Relaxed structures: Ba3Sr3SnPb2Ge3

In Ba3Sr3SnPb2Ge3, every Sn atom was replaced by Si or Sb. Each began in the structure of Ba3Sr3SnPb2Ge3, and the atoms and the lattice relaxed within its symmetry.

Ba3Sr3SnPb2Ge3 (C2), relaxed in GAM (VASP):
{"group": "C2", "cell": {"a": 10.585, "b": 12.676, "c": 6.97, "beta": 101.57}, "sites": [["Ba", "2b", 0, 0.3352, 0.5], ["Ba", "4c", 0.1658, 0.8316, 0.8358], ["Ge", "2a", 0, 0.2741, 0], ["Ge", "4c", 0.1639, 0.769, 0.3375], ["Pb", "4c", 0.1643, 0.1189, 0.8328], ["Sn", "2b", 0, 0.6251, 0.5], ["Sr", "2a", 0, 0.5608, 0], ["Sr", "4c", 0.1701, 0.0605, 0.3357]]}

Ba3Sr3SnPb2Ge3 (C2), relaxed in r2SCAN+SOC (our DFT code):
{"group": "C2", "cell": {"a": 10.319, "b": 12.215, "c": 6.784, "beta": 102.01}, "sites": [["Ba", "2b", 0, 0.3331, 0.5], ["Ba", "4c", 0.1668, 0.8313, 0.8357], ["Ge", "2a", 0, 0.2701, 0], ["Ge", "4c", 0.1642, 0.7674, 0.3364], ["Pb", "4c", 0.1657, 0.1196, 0.8328], ["Sn", "2b", 0, 0.625, 0.5], ["Sr", "2a", 0, 0.5633, 0], ["Sr", "4c", 0.168, 0.0635, 0.3344]]}

Ba3Sr3SnPb2Ge3 (C2), relaxed in HSE06 (our DFT code):
{"group": "C2", "cell": {"a": 10.296, "b": 12.239, "c": 6.791, "beta": 101.45}, "sites": [["Ba", "2b", 0, 0.3333, 0.5], ["Ba", "4c", 0.1662, 0.8312, 0.8346], ["Ge", "2a", 0, 0.2701, 0], ["Ge", "4c", 0.1647, 0.7672, 0.3355], ["Pb", "4c", 0.1655, 0.1207, 0.8333], ["Sn", "2b", 0, 0.6254, 0.5], ["Sr", "2a", 0, 0.5626, 0], ["Sr", "4c", 0.1686, 0.0627, 0.335]]}

Ba3Sr3SnPb2Ge3 (C2), relaxed in HSE12s+SOC (our DFT code):
{"group": "C2", "cell": {"a": 10.3, "b": 12.241, "c": 6.785, "beta": 101.65}, "sites": [["Ba", "2b", 0, 0.3333, 0.5], ["Ba", "4c", 0.1667, 0.8314, 0.8352], ["Ge", "2a", 0, 0.2696, 0], ["Ge", "4c", 0.1644, 0.7671, 0.336], ["Pb", "4c", 0.1658, 0.1204, 0.8327], ["Sn", "2b", 0, 0.6256, 0.5], ["Sr", "2a", 0, 0.5628, 0], ["Sr", "4c", 0.168, 0.0629, 0.3343]]}

Ba3Sr3SnPb2Ge3 (C2), relaxed in rev-vdW-DF2 (CP2K):
{"group": "C2", "cell": {"a": 10.396, "b": 12.407, "c": 6.845, "beta": 101.75}, "sites": [["Ba", "2b", 0, 0.3354, 0.5], ["Ba", "4c", 0.1656, 0.8326, 0.834], ["Ge", "2a", 0, 0.2743, 0], ["Ge", "4c", 0.165, 0.7701, 0.3356], ["Pb", "4c", 0.1647, 0.1188, 0.8338], ["Sn", "2b", 0, 0.6225, 0.5], ["Sr", "2a", 0, 0.5603, 0], ["Sr", "4c", 0.1697, 0.0598, 0.336]]}

Ba3Sr3Pb2SiGe3 (C2), relaxed in PBEsol (our DFT code):
{"group": "C2", "cell": {"a": 9.993, "b": 11.997, "c": 6.606, "beta": 101.26}, "sites": [["Ba", "2b", 0, 0.3416, 0.5], ["Ba", "4c", 0.1629, 0.8306, 0.836], ["Ge", "2a", 0, 0.2756, 0], ["Ge", "4c", 0.1584, 0.7608, 0.3447], ["Pb", "4c", 0.1616, 0.1192, 0.8319], ["Si", "2b", 0, 0.6329, 0.5], ["Sr", "2a", 0, 0.5629, 0], ["Sr", "4c", 0.1769, 0.0604, 0.3397]]}

Ba3Sr3Pb2SiGe3 (C2), relaxed in GAM (VASP):
{"group": "C2", "cell": {"a": 10.348, "b": 12.541, "c": 6.855, "beta": 100.89}, "sites": [["Ba", "2b", 0, 0.3446, 0.5], ["Ba", "4c", 0.1628, 0.829, 0.8424], ["Ge", "2a", 0, 0.2798, 0], ["Ge", "4c", 0.1533, 0.758, 0.3501], ["Pb", "4c", 0.1556, 0.1168, 0.828], ["Si", "2b", 0, 0.6385, 0.5], ["Sr", "2a", 0, 0.5629, 0], ["Sr", "4c", 0.1841, 0.0607, 0.3422]]}

Ba3Sr3Pb2SbGe3 (C2), relaxed in PBEsol (our DFT code):
{"group": "C2", "cell": {"a": 10.136, "b": 12.137, "c": 6.666, "beta": 101.97}, "sites": [["Ba", "2b", 0, 0.3348, 0.5], ["Ba", "4c", 0.1642, 0.8329, 0.831], ["Ge", "2a", 0, 0.2738, 0], ["Ge", "4c", 0.168, 0.7687, 0.334], ["Pb", "4c", 0.1652, 0.1197, 0.8374], ["Sb", "2b", 0, 0.6227, 0.5], ["Sr", "2a", 0, 0.5585, 0], ["Sr", "4c", 0.1694, 0.0614, 0.3389]]}

Ba3Sr3Pb2SbGe3 (C2), relaxed in GAM (VASP):
{"group": "C2", "cell": {"a": 10.523, "b": 12.667, "c": 6.957, "beta": 101.13}, "sites": [["Ba", "2b", 0, 0.3364, 0.5], ["Ba", "4c", 0.1637, 0.8322, 0.8331], ["Ge", "2a", 0, 0.2788, 0], ["Ge", "4c", 0.1653, 0.7679, 0.3364], ["Pb", "4c", 0.1618, 0.1183, 0.8372], ["Sb", "2b", 0, 0.6255, 0.5], ["Sr", "2a", 0, 0.5586, 0], ["Sr", "4c", 0.1722, 0.0594, 0.3418]]}

Ba3Sr3Pb2SbGe3 (C2), relaxed in r2SCAN+SOC (our DFT code):
{"group": "C2", "cell": {"a": 10.319, "b": 12.253, "c": 6.763, "beta": 102.48}, "sites": [["Ba", "2b", 0, 0.333, 0.5], ["Ba", "4c", 0.1645, 0.8318, 0.8308], ["Ge", "2a", 0, 0.2724, 0], ["Ge", "4c", 0.1677, 0.7677, 0.3339], ["Pb", "4c", 0.1659, 0.1192, 0.8379], ["Sb", "2b", 0, 0.621, 0.5], ["Sr", "2a", 0, 0.5606, 0], ["Sr", "4c", 0.1685, 0.0654, 0.3385]]}

Ba3Sr3Pb2SbGe3 (C2), relaxed in HSE06 (our DFT code):
{"group": "C2", "cell": {"a": 10.289, "b": 12.266, "c": 6.772, "beta": 101.77}, "sites": [["Ba", "2b", 0, 0.3334, 0.5], ["Ba", "4c", 0.164, 0.8316, 0.8307], ["Ge", "2a", 0, 0.2732, 0], ["Ge", "4c", 0.1675, 0.767, 0.334], ["Pb", "4c", 0.1655, 0.1199, 0.8387], ["Sb", "2b", 0, 0.6228, 0.5], ["Sr", "2a", 0, 0.5597, 0], ["Sr", "4c", 0.1688, 0.0645, 0.3395]]}

Ba3Sr3Pb2SbGe3 (C2), relaxed in HSE12s+SOC (our DFT code):
{"group": "C2", "cell": {"a": 10.294, "b": 12.27, "c": 6.765, "beta": 102.01}, "sites": [["Ba", "2b", 0, 0.3334, 0.5], ["Ba", "4c", 0.1646, 0.8317, 0.8313], ["Ge", "2a", 0, 0.2725, 0], ["Ge", "4c", 0.1672, 0.7669, 0.3342], ["Pb", "4c", 0.1658, 0.1195, 0.8379], ["Sb", "2b", 0, 0.6231, 0.5], ["Sr", "2a", 0, 0.5602, 0], ["Sr", "4c", 0.1683, 0.0648, 0.3385]]}

Ba3Sr3Pb2SbGe3 (C2), relaxed in rev-vdW-DF2 (CP2K):
{"group": "C2", "cell": {"a": 10.396, "b": 12.439, "c": 6.826, "beta": 102.3}, "sites": [["Ba", "2b", 0, 0.3352, 0.5], ["Ba", "4c", 0.1627, 0.8328, 0.8285], ["Ge", "2a", 0, 0.2769, 0], ["Ge", "4c", 0.1689, 0.7703, 0.3324], ["Pb", "4c", 0.1642, 0.1187, 0.8398], ["Sb", "2b", 0, 0.6186, 0.5], ["Sr", "2a", 0, 0.5585, 0], ["Sr", "4c", 0.1713, 0.0613, 0.3418]]}
